Relaxed structures: GaB2NSb2

In GaB2NSb2, every Ga atom was replaced by Al or In. Each began in the structure of GaB2NSb2, and the atoms and the lattice relaxed within its symmetry.

GaB2NSb2 (P3m1), relaxed in rMS-RPBEl (VASP):
{"group": "P3m1", "cell": {"a": 3.603, "c": 8.869}, "sites": [["B", "1a", 0, 0, 0.2362], ["B", "1b", "1/3", "2/3", 0.8747], ["Ga", "1c", "2/3", "1/3", 0.6318], ["N", "1b", "1/3", "2/3", 0.6996], ["Sb", "1a", 0, 0, 0.9797], ["Sb", "1c", "2/3", "1/3", 0.328]]}

GaB2NSb2 (P3m1), relaxed in LDA (CP2K):
{"group": "P3m1", "cell": {"a": 3.535, "c": 8.709}, "sites": [["B", "1a", 0, 0, 0.2363], ["B", "1b", "1/3", "2/3", 0.8756], ["Ga", "1c", "2/3", "1/3", 0.6311], ["N", "1b", "1/3", "2/3", 0.6991], ["Sb", "1a", 0, 0, 0.9797], ["Sb", "1c", "2/3", "1/3", 0.3282]]}

AlB2NSb2 (P3m1), relaxed in PBEsol (our DFT code):
{"group": "P3m1", "cell": {"a": 3.519, "c": 8.773}, "sites": [["Al", "1c", "2/3", "1/3", 0.639], ["B", "1a", 0, 0, 0.235], ["B", "1b", "1/3", "2/3", 0.872], ["N", "1b", "1/3", "2/3", 0.6928], ["Sb", "1a", 0, 0, 0.9801], ["Sb", "1c", "2/3", "1/3", 0.331]]}

AlB2NSb2 (P3m1), relaxed in rMS-RPBEl (VASP):
{"group": "P3m1", "cell": {"a": 3.554, "c": 8.844}, "sites": [["Al", "1c", "2/3", "1/3", 0.6393], ["B", "1a", 0, 0, 0.2355], ["B", "1b", "1/3", "2/3", 0.8724], ["N", "1b", "1/3", "2/3", 0.6924], ["Sb", "1a", 0, 0, 0.9796], ["Sb", "1c", "2/3", "1/3", 0.3309]]}

AlB2NSb2 (P3m1), relaxed in HSE06 (our DFT code):
{"group": "P3m1", "cell": {"a": 3.519, "c": 8.759}, "sites": [["Al", "1c", "2/3", "1/3", 0.6384], ["B", "1a", 0, 0, 0.2353], ["B", "1b", "1/3", "2/3", 0.8734], ["N", "1b", "1/3", "2/3", 0.6928], ["Sb", "1a", 0, 0, 0.9797], ["Sb", "1c", "2/3", "1/3", 0.3303]]}

AlB2NSb2 (P3m1), relaxed in LDA (CP2K):
{"group": "P3m1", "cell": {"a": 3.499, "c": 8.698}, "sites": [["Al", "1c", "2/3", "1/3", 0.6372], ["B", "1a", 0, 0, 0.2358], ["B", "1b", "1/3", "2/3", 0.8736], ["N", "1b", "1/3", "2/3", 0.693], ["Sb", "1a", 0, 0, 0.9799], ["Sb", "1c", "2/3", "1/3", 0.3305]]}

InB2NSb2 (P3m1), relaxed in PBEsol (our DFT code):
{"group": "P3m1", "cell": {"a": 3.647, "c": 9.058}, "sites": [["B", "1a", 0, 0, 0.2299], ["B", "1b", "1/3", "2/3", 0.8807], ["In", "1c", "2/3", "1/3", 0.6307], ["N", "1b", "1/3", "2/3", 0.7122], ["Sb", "1a", 0, 0, 0.9807], ["Sb", "1c", "2/3", "1/3", 0.3158]]}

InB2NSb2 (P3m1), relaxed in rMS-RPBEl (VASP):
{"group": "P3m1", "cell": {"a": 3.692, "c": 9.138}, "sites": [["B", "1a", 0, 0, 0.2301], ["B", "1b", "1/3", "2/3", 0.8805], ["In", "1c", "2/3", "1/3", 0.6312], ["N", "1b", "1/3", "2/3", 0.7122], ["Sb", "1a", 0, 0, 0.9801], ["Sb", "1c", "2/3", "1/3", 0.3158]]}

InB2NSb2 (P3m1), relaxed in HSE06 (our DFT code):
{"group": "P3m1", "cell": {"a": 3.651, "c": 9.035}, "sites": [["B", "1a", 0, 0, 0.2303], ["B", "1b", "1/3", "2/3", 0.8815], ["In", "1c", "2/3", "1/3", 0.6313], ["N", "1b", "1/3", "2/3", 0.7111], ["Sb", "1a", 0, 0, 0.9802], ["Sb", "1c", "2/3", "1/3", 0.3156]]}

InB2NSb2 (P3m1), relaxed in LDA (CP2K):
{"group": "P3m1", "cell": {"a": 3.624, "c": 8.985}, "sites": [["B", "1a", 0, 0, 0.2303], ["B", "1b", "1/3", "2/3", 0.8818], ["In", "1c", "2/3", "1/3", 0.6296], ["N", "1b", "1/3", "2/3", 0.7123], ["Sb", "1a", 0, 0, 0.9804], ["Sb", "1c", "2/3", "1/3", 0.3156]]}

InB2NSb2 (P3m1), held on the lattice of GaB2NSb2, relaxed in r2SCAN (our DFT code):
{"group": "P3m1", "cell": {"a": 3.573, "c": 8.81}, "sites": [["B", "1a", 0, 0, 0.2313], ["B", "1b", "1/3", "2/3", 0.8818], ["In", "1c", "2/3", "1/3", 0.6294], ["N", "1b", "1/3", "2/3", 0.7088], ["Sb", "1a", 0, 0, 0.9811], ["Sb", "1c", "2/3", "1/3", 0.3176]]}

InB2NSb2 (P3m1), held on the lattice of GaB2NSb2, relaxed in PBEsol (our DFT code):
{"group": "P3m1", "cell": {"a": 3.557, "c": 8.784}, "sites": [["B", "1a", 0, 0, 0.2313], ["B", "1b", "1/3", "2/3", 0.8819], ["In", "1c", "2/3", "1/3", 0.6289], ["N", "1b", "1/3", "2/3", 0.709], ["Sb", "1a", 0, 0, 0.9813], ["Sb", "1c", "2/3", "1/3", 0.3176]]}

InB2NSb2 (P3m1), held on the lattice of GaB2NSb2, relaxed in rMS-RPBEl (VASP):
{"group": "P3m1", "cell": {"a": 3.603, "c": 8.869}, "sites": [["B", "1a", 0, 0, 0.2315], ["B", "1b", "1/3", "2/3", 0.8818], ["In", "1c", "2/3", "1/3", 0.6291], ["N", "1b", "1/3", "2/3", 0.7091], ["Sb", "1a", 0, 0, 0.9809], ["Sb", "1c", "2/3", "1/3", 0.3177]]}

InB2NSb2 (P3m1), held on the lattice of GaB2NSb2, relaxed in HSE06 (our DFT code):
{"group": "P3m1", "cell": {"a": 3.557, "c": 8.773}, "sites": [["B", "1a", 0, 0, 0.2314], ["B", "1b", "1/3", "2/3", 0.8825], ["In", "1c", "2/3", "1/3", 0.6294], ["N", "1b", "1/3", "2/3", 0.7083], ["Sb", "1a", 0, 0, 0.981], ["Sb", "1c", "2/3", "1/3", 0.3173]]}

InB2NSb2 (P3m1), held on the lattice of GaB2NSb2, relaxed in LDA (CP2K):
{"group": "P3m1", "cell": {"a": 3.535, "c": 8.708}, "sites": [["B", "1a", 0, 0, 0.2316], ["B", "1b", "1/3", "2/3", 0.8833], ["In", "1c", "2/3", "1/3", 0.6277], ["N", "1b", "1/3", "2/3", 0.7094], ["Sb", "1a", 0, 0, 0.981], ["Sb", "1c", "2/3", "1/3", 0.317]]}
